Relaxed structures: YMn2Ge2

Films of YMn2Ge2 with (100) faces were cut to different thicknesses. Each has the bulk's composition, and bare surfaces. The in-plane lattice was held at the bulk's, and all atoms relaxed.

YMn2Ge2 (I4/mmm), spin-polarized, relaxed in PBEsol:
{"group": "I4/mmm", "cell": {"a": 3.885, "c": 10.669}, "sites": [["Ge", "4e", 0, 0, 0.3804], ["Mn", "4d", 0, 0.5, 0.25], ["Y", "2a", 0, 0, 0]]}

The (100) surface of YMn2Ge2 (I4/mmm), 3.9 Å film, spin-polarized, relaxed in PBEsol:
10
Lattice="10.669 0 0 0 3.8849 0 0 0 14.9416" pbc="T T F"
Ge 1.398 1.942 6.147
Ge 9.271 1.942 6.147
Mn 2.697 0 6.6
Mn 7.972 0 6.6
Y 5.335 1.942 7.104
Y 0 0 7.837
Mn 2.637 1.942 8.341
Mn 8.032 1.942 8.341
Ge 3.937 0 8.795
Ge 6.732 0 8.795

The (100) surface of YMn2Ge2 (I4/mmm), 3.9 Å film, spin-polarized, relaxed in r2SCAN (doubtful):
10
Lattice="10.9766 0 0 0 4.0811 0 0 0 14.9416" pbc="T T F"
Ge 1.444 2.041 6.264
Ge 9.533 2.041 6.264
Mn 2.854 0 6.412
Mn 8.123 0 6.412
Y 5.488 2.041 7.12
Y 0 0 7.821
Mn 2.634 2.041 8.529
Mn 8.342 2.041 8.529
Ge 4.044 0 8.678
Ge 6.932 0 8.678

The (100) surface of YMn2Ge2 (I4/mmm), 5.8 Å film, spin-polarized, relaxed in PBEsol:
15
Lattice="10.669 0 0 0 3.8849 0 0 0 16.8831" pbc="T T F"
Ge 1.276 1.942 6.423
Ge 9.393 1.942 6.423
Mn 2.622 0 6.638
Mn 8.047 0 6.638
Y 5.335 1.942 6.594
Y 0 0 8.442
Ge 4.111 0 8.442
Ge 6.558 0 8.442
Mn 2.674 1.942 8.442
Mn 7.995 1.942 8.442
Mn 2.622 0 10.245
Mn 8.047 0 10.245
Y 5.335 1.942 10.289
Ge 1.276 1.942 10.46
Ge 9.393 1.942 10.46

The (100) surface of YMn2Ge2 (I4/mmm), 5.8 Å film, spin-polarized, relaxed in r2SCAN (doubtful):
15
Lattice="10.9766 0 0 0 4.0811 0 0 0 16.8831" pbc="T T F"
Mn 2.711 0 6.331
Mn 8.265 0 6.331
Ge 1.281 2.041 6.35
Ge 9.695 2.041 6.35
Y 5.488 2.041 6.6
Y 0 0 8.442
Ge 4.212 0 8.442
Ge 6.765 0 8.442
Mn 2.692 2.041 8.442
Mn 8.285 2.041 8.442
Y 5.488 2.041 10.283
Ge 1.281 2.041 10.533
Ge 9.695 2.041 10.533
Mn 2.711 0 10.553
Mn 8.265 0 10.553

The (100) surface of YMn2Ge2 (I4/mmm), 7.8 Å film, spin-polarized, relaxed in PBEsol:
20
Lattice="10.669 0 0 0 3.8849 0 0 0 18.8247" pbc="T T F"
Ge 1.324 1.942 6.352
Ge 9.345 1.942 6.352
Mn 2.669 0 6.644
Mn 8 0 6.644
Y 5.335 1.942 6.731
Y 0 0 8.266
Mn 2.705 1.942 8.41
Mn 7.964 1.942 8.41
Ge 4.088 0 8.578
Ge 6.581 0 8.578
Ge 1.247 1.942 10.246
Ge 9.422 1.942 10.246
Mn 2.629 0 10.415
Mn 8.04 0 10.415
Y 5.335 1.942 10.558
Y 0 0 12.093
Mn 2.666 1.942 12.181
Mn 8.003 1.942 12.181
Ge 4.011 0 12.473
Ge 6.658 0 12.473

The (100) surface of YMn2Ge2 (I4/mmm), 7.8 Å film, spin-polarized, relaxed in r2SCAN (doubtful):
20
Lattice="10.9766 0 0 0 4.0811 0 0 0 18.8247" pbc="T T F"
Mn 2.711 0 6.327
Mn 8.266 0 6.327
Ge 1.25 2.041 6.256
Ge 9.727 2.041 6.256
Y 5.488 2.041 6.566
Y 0 0 8.309
Ge 4.236 0 8.388
Ge 6.74 0 8.388
Mn 2.703 2.041 8.362
Mn 8.274 2.041 8.362
Ge 1.252 2.041 10.437
Ge 9.724 2.041 10.437
Mn 2.785 0 10.462
Mn 8.191 0 10.462
Y 5.488 2.041 10.516
Y 0 0 12.259
Mn 2.778 2.041 12.498
Mn 8.199 2.041 12.498
Ge 4.238 0 12.568
Ge 6.738 0 12.568
